Monoclinic Hf2NbSe6 from first principles

Hf2NbSe6 was modelled from Hf2VSe6 (C2/m) by replacing V by Nb.

VASP relaxed the cell in rev-vdW-DF2, with PBE PAW potentials (Se, Nb_sv, Hf_pv), a 500 eV cutoff, Gaussian smearing of 0.1 eV. That geometry also served for the hybrid HSE06+D3(BJ) (VASP).

Computing times, on virtual CPUs of a shared Intel Xeon server
Method | k-points | One run
rev-vdW-DF2 (VASP) | 9×4×9 | not given
r2SCAN+D3(BJ) (GPAW) | 9×4×9 | 11 min on 8 CPUs
TASK (VASP) | 9×4×9 | not given
HSE06+D3(BJ) (VASP) | 8×4×8 | not given
One run is the wall time to compute the 9-atom cell from scratch, at fixed geometry with those k-points, plus any analysis of its bands, orbitals and charges, which differs between methods. HSE06+D3(BJ) (VASP) takes its exact exchange from every second k-point along each axis.

HSE06+D3(BJ) tends to make a metal's bands too wide and its moments too large, so a GGA is often nearer to measurement. The density of states is a broadened average over interpolated bands, and can be 20% or more from the value at the Fermi level itself.

The crystal is monoclinic, C2/m (No. 12), with a = 16.484 Å, b = 3.636 Å, c = 7.617 Å, β = 106.8°. Its sites are Nb 2a (0, 0, 0); Se 4i (0.1655, 0, 0.075), 4i (0.1654, 0, 0.586), 4i (0.4967, 0, 0.247); Hf 4i (0.6649, 0, 0.330).

Method | Formation energy (eV/atom) | Volume per atom (Å³) | Density of states at E_F (states/eV per atom)
rev-vdW-DF2 | −1.139 | 24.28 | 0.38
HSE06+D3(BJ) | n/a | n/a | 0.24

It has no band gap in rev-vdW-DF2, and the states at the Fermi level are mainly Nb d and Se p. It has none in HSE06+D3(BJ) either.